Hf2SnTiO8 (I-42m)

Hf2SnTiO8 was modelled from Hf2ZrTiO8 (I-42m; itself made from ZrO2 by substitution) by replacing Zr by Sn.

How was it computed?
We optimised the atoms and lattice with plane-wave r2SCAN in VASP, keeping the symmetry. We then ran the hybrid HSE06 (VASP) on the result. For comparison we relaxed it with PBEsol (Quantum ESPRESSO).

Computing times, on virtual CPUs of a shared Intel Xeon server
Method | k-points | One run
r2SCAN (VASP) | 7×7×7 | not given
r2SCAN (GPAW) | 7×7×7 | 10 min on 8 CPUs
PBEsol (Quantum ESPRESSO) | 7×7×7 | not given
TASK (GPAW) | 7×7×7 | 7.3 min on 8 CPUs
HSE06 (VASP) | 4×4×4 | not given
One run is the wall time to compute the 12-atom cell from scratch, at fixed geometry with those k-points, plus any analysis of its bands, orbitals and charges, which differs between methods.

Where are the atoms?
The crystal is tetragonal (I-42m). Its primitive cell in fractional coordinates:
a, b, c = 6.294, 6.294, 6.294 Å; α, β, γ = 133.2°, 133.2°, 68.34°
O 0.1306 0.5535 0
O 0.8651 0.3183 0
O 0.4465 0.4465 0.5771
O 0.6817 0.6817 0.5469
O 0.5535 0.1306 0
O 0.3183 0.8651 0
O 0.8694 0.8694 0.4229
O 0.1349 0.1349 0.4531
Ti 0 0 0
Sn 0.5 0.5 0
Hf 0.75 0.25 0.5
Hf 0.25 0.75 0.5

What does the calculation predict?
Band gap (eV): r2SCAN gives 2.73, HSE06 gives 3.79, PBEsol gives 2.10
Formation energy (eV/atom): r2SCAN gives −3.174, PBEsol gives −2.961
Volume per atom (Å³): r2SCAN gives 10.84, PBEsol gives 10.82
Harmonic-mean electron mass (m_e): r2SCAN gives 1.620
Harmonic-mean hole mass (m_e): r2SCAN gives 1.95

In r2SCAN the gap is direct; the valence edge is mainly O p; the conduction edge is mainly Ti d and Sn s. In GPAW, r2SCAN gives a harmonic-mean electron mass of 1.377 m_e.

What is known of its stability?
At 0 K, the machine-learned potential MACE-MPA-0+D3(BJ) finds it unstable against strain.